Relaxed structures: LaYGeI2

Sheets with different numbers of (0001) layers were taken from layered LaYGeI2, stacked as in the bulk. Each sheet stands free in vacuum, and its atoms and in-plane lattice relaxed.

A sheet of LaYGeI2 (R3m), 3 layers, relaxed in PBE+D3(BJ) (VASP):
15
Lattice="4.3087 0 0 -2.1543 3.7314 0 0 0 41.4436" pbc="T T F"
I 0 2.488 6.474
Y 2.154 1.244 8.421
Ge 0 0 9.96
La 0 2.488 11.655
I 2.154 1.244 13.78
I 0 0 17.076
Y 0 2.488 19.009
Ge 2.154 1.244 20.547
La 0 0 22.24
I 0 2.488 24.364
I 2.154 1.244 27.661
Y 0 0 29.595
Ge 0 2.488 31.133
La 2.154 1.244 32.83
I 0 0 34.964
